Relaxed structures: Ge2NCl

Sheets with different numbers of (010) layers were taken from layered Ge2NCl, stacked as in the bulk. Indices refer to the conventional cell of the ordered crystal (Pmn21). Each sheet stands free in vacuum, and its atoms and in-plane lattice relaxed.

A sheet of Ge2NCl (Pmn21), 1 layer, relaxed in rev-vdW-DF2 (Quantum ESPRESSO):
8
Lattice="3.3599 0 0 0 4.1999 0 0 0 20.622" pbc="T T F"
Cl 0 0.082 6.465
Ge 1.68 2.945 7.796
Ge 0 1.213 9.353
N 1.68 4.16 9.44
N 0 2.06 11.182
Ge 1.68 3.313 11.269
Ge 0 0.845 12.826
Cl 1.68 2.182 14.157

A sheet of Ge2NCl (Pmn21), 2 layers, relaxed in rev-vdW-DF2 (Quantum ESPRESSO):
16
Lattice="3.3609 0 0 0 4.2033 0 0 0 30.6655" pbc="T T F"
Cl 0 0.078 6.424
Ge 1.68 2.945 7.755
Ge 0 1.211 9.309
N 1.68 4.16 9.397
N 0 2.059 11.139
Ge 1.68 3.313 11.227
Ge 0 0.843 12.784
Cl 1.68 2.204 14.094
Cl 0 0.102 16.571
Ge 1.68 2.944 17.882
Ge 0 1.211 19.439
N 1.68 4.161 19.527
N 0 2.059 21.268
Ge 1.68 3.313 21.356
Ge 0 0.844 22.911
Cl 1.68 2.18 24.241
